Computed properties of CaAg2AlSe4 (I222)

This crystal was derived from BaAg2AlSe4 (I222) by replacing Ba by Ca.

We optimised the atoms and lattice with plane-wave PBEsol in GPAW, keeping the symmetry. For comparison we relaxed it with the machine-learned potential PET-OMat-S and r2SCAN (VASP).

Computing times, on virtual CPUs of a shared Intel Xeon server
Method | k-points | One run
PBEsol (GPAW) | 7×7×7 | 3 min on 4 CPUs
r2SCAN (VASP) | 7×7×7 | not given
PET-OMat-S | n/a | under 1 s on 1 CPU
One run is the wall time to compute the 8-atom cell from scratch, at fixed geometry with those k-points, plus any analysis of its bands, orbitals and charges, which differs between methods.

The density of states is a broadened average over interpolated bands, and can be 20% or more from the value at the Fermi level itself.

The crystal is orthorhombic (I222). Its primitive cell in JSON:
{"lattice_angstrom": [[-3.5277, 3.5446, 3.6784], [3.5277, -3.5446, 3.6784], [3.5277, 3.5446, -3.6784]], "species": ["Al", "Se", "Se", "Se", "Se", "Ag", "Ag", "Ca"], "fractional": [[0.5, 0.0, 0.5], [0.4911, 0.3841, 0.499], [0.8851, 0.9921, 0.501], [0.5089, 0.0079, 0.8929], [0.1149, 0.6159, 0.1071], [0.2911, 0.2911, 0.0], [0.7089, 0.7089, 0.0], [0.0, 0.5, 0.5]]}

At 0 K, PET-OMat-S finds it unstable, with imaginary vibration in a supercell of 64 atoms (down to 31i cm⁻¹).

Property | Method and value
Formation energy (eV/atom) | PBEsol gives −0.746, PET-OMat-S gives −0.778, r2SCAN gives −0.910
Volume per atom (Å³) | PBEsol gives 23.00, PET-OMat-S gives 24.31, r2SCAN gives 23.90
Bulk modulus (GPa) | PET-OMat-S gives 45
Density of states at E_F (states/eV per atom) | PBEsol gives 0.31, r2SCAN gives 0.31

It has no band gap in PBEsol, and the states at the Fermi level are mainly Se p and Ag d.